Relaxed structures: Sc3Pd2Zn

In Sc3Pd2Zn, every Zn atom was replaced by Mg, Cu or Ga. Each began in the structure of Sc3Pd2Zn, and the atoms and the lattice relaxed within its symmetry.

Sc3Pd2Zn (P4/mmm), relaxed in PBEsol (our DFT code):
{"group": "P4/mmm", "cell": {"a": 3.307, "c": 9.652}, "sites": [["Pd", "2h", 0.5, 0.5, 0.1655], ["Sc", "1a", 0, 0, 0], ["Sc", "2g", 0, 0, 0.3297], ["Zn", "1d", 0.5, 0.5, 0.5]]}

Sc3Pd2Zn (P4/mmm), relaxed in vdW-DF3-opt1 (Quantum ESPRESSO):
{"group": "P4/mmm", "cell": {"a": 3.308, "c": 9.637}, "sites": [["Pd", "2h", 0.5, 0.5, 0.1659], ["Sc", "1a", 0, 0, 0], ["Sc", "2g", 0, 0, 0.3305], ["Zn", "1d", 0.5, 0.5, 0.5]]}

Sc3Pd2Mg (P4/mmm), relaxed in r2SCAN (our DFT code):
{"group": "P4/mmm", "cell": {"a": 3.389, "c": 10.192}, "sites": [["Mg", "1d", 0.5, 0.5, 0.5], ["Pd", "2h", 0.5, 0.5, 0.1582], ["Sc", "1a", 0, 0, 0], ["Sc", "2g", 0, 0, 0.3068]]}

Sc3Pd2Mg (P4/mmm), relaxed in PBEsol (our DFT code):
{"group": "P4/mmm", "cell": {"a": 3.362, "c": 10.083}, "sites": [["Mg", "1d", 0.5, 0.5, 0.5], ["Pd", "2h", 0.5, 0.5, 0.1575], ["Sc", "1a", 0, 0, 0], ["Sc", "2g", 0, 0, 0.3069]]}

Sc3Pd2Mg (P4/mmm), relaxed in vdW-DF3-opt1 (Quantum ESPRESSO):
{"group": "P4/mmm", "cell": {"a": 3.366, "c": 10.044}, "sites": [["Mg", "1d", 0.5, 0.5, 0.5], ["Pd", "2h", 0.5, 0.5, 0.1584], ["Sc", "1a", 0, 0, 0], ["Sc", "2g", 0, 0, 0.3082]]}

Sc3Pd2Cu (P4/mmm), relaxed in vdW-DF3-opt1 (Quantum ESPRESSO):
{"group": "P4/mmm", "cell": {"a": 3.25, "c": 9.728}, "sites": [["Cu", "1d", 0.5, 0.5, 0.5], ["Pd", "2h", 0.5, 0.5, 0.1673], ["Sc", "1a", 0, 0, 0], ["Sc", "2g", 0, 0, 0.3376]]}

Sc3Pd2Ga (P4/mmm), relaxed in PBEsol (our DFT code):
{"group": "P4/mmm", "cell": {"a": 3.328, "c": 9.572}, "sites": [["Ga", "1d", 0.5, 0.5, 0.5], ["Pd", "2h", 0.5, 0.5, 0.1674], ["Sc", "1a", 0, 0, 0], ["Sc", "2g", 0, 0, 0.3292]]}

Sc3Pd2Ga (P4/mmm), relaxed in vdW-DF3-opt1 (Quantum ESPRESSO):
{"group": "P4/mmm", "cell": {"a": 3.328, "c": 9.582}, "sites": [["Ga", "1d", 0.5, 0.5, 0.5], ["Pd", "2h", 0.5, 0.5, 0.1675], ["Sc", "1a", 0, 0, 0], ["Sc", "2g", 0, 0, 0.3296]]}

Sc3Pd2Mg (P4/mmm), held on the lattice of Sc3Pd2Zn, relaxed in r2SCAN (our DFT code):
{"group": "P4/mmm", "cell": {"a": 3.33, "c": 9.773}, "sites": [["Mg", "1d", 0.5, 0.5, 0.5], ["Pd", "2h", 0.5, 0.5, 0.1605], ["Sc", "1a", 0, 0, 0], ["Sc", "2g", 0, 0, 0.3133]]}

Sc3Pd2Mg (P4/mmm), held on the lattice of Sc3Pd2Zn, relaxed in PBEsol (our DFT code):
{"group": "P4/mmm", "cell": {"a": 3.307, "c": 9.652}, "sites": [["Mg", "1d", 0.5, 0.5, 0.5], ["Pd", "2h", 0.5, 0.5, 0.1602], ["Sc", "1a", 0, 0, 0], ["Sc", "2g", 0, 0, 0.314]]}

Sc3Pd2Mg (P4/mmm), held on the lattice of Sc3Pd2Zn, relaxed in vdW-DF3-opt1 (Quantum ESPRESSO):
{"group": "P4/mmm", "cell": {"a": 3.308, "c": 9.637}, "sites": [["Mg", "1d", 0.5, 0.5, 0.5], ["Pd", "2h", 0.5, 0.5, 0.1608], ["Sc", "1a", 0, 0, 0], ["Sc", "2g", 0, 0, 0.3152]]}
